Trigonal SrIrRhO6 from first principles

This crystal was built from SrIrRhO6 (P312) by rearranging the Rh and Ir atoms into a pattern of space group P-31m.

VASP relaxed the cell in r2SCAN, with PBE PAW potentials (O, Sr_sv, Rh_pv, Ir), a 520 eV cutoff, Gaussian smearing of 0.1 eV. A copy was also relaxed with PBEsol (Quantum ESPRESSO) and the machine-learned potential MACE-MPA-0.

Computing times, on virtual CPUs of a shared Intel Xeon server
Method | k-points | One run
r2SCAN (VASP) | 7×7×3 | not given
PBEsol (Quantum ESPRESSO) | 7×7×3 | 4.2 min on 16 CPUs
TASK (VASP) | 7×7×3 | not given
HSE06 (VASP) | 4×4×2 | not given
MACE-MPA-0 | n/a | under 1 s on 1 CPU
One run is the wall time to compute the 18-atom cell from scratch, at fixed geometry with those k-points, plus any analysis of its bands, orbitals and charges, which differs between methods.

r2SCAN tends to overstate a metal's moments. The density of states is a broadened average over interpolated bands, and can be 20% or more from the value at the Fermi level itself. The spins were started parallel, and another order may lie lower. A review of the runs doubts the band gap and spin moment per atom from HSE06 (VASP), as the run may have ended in a false, metastable or unconverged electronic or spin state.

{"space_group": "P-31m (No. 162)", "abc_angstrom": [5.26, 5.26, 10.411], "angles": [90, 90, 120], "sites": [["O", "6k", 0, 0.3881, 0.1026], ["O", "6k", 0, 0.3778, 0.6013], ["Sr", "2e", 0, 0, 0.2418], ["Rh", "2c", 0.3333, 0.6667, 0], ["Ir", "2d", 0.3333, 0.6667, 0.5]]}

Property | r2SCAN | PBEsol | MACE-MPA-0
Formation energy (eV/atom) | −1.368 | n/a | −1.395
Spin moment per atom (μB) | 0.15 | 0.08 | n/a
Volume per atom (Å³) | 13.86 | n/a | 14.51
Bulk modulus (GPa) | n/a | n/a | 76
Density of states within 0.4 eV of E_F (states/eV per atom) | 0.64 | 0.73 | n/a

It has no band gap in r2SCAN, and the states at the Fermi level are mainly O p, Rh d and Ir d.

At 0 K, MACE-MPA-0 finds no imaginary vibration in a supercell of 72 atoms. In r2SCAN another ordering, of space group P312, lies 30 meV/atom lower.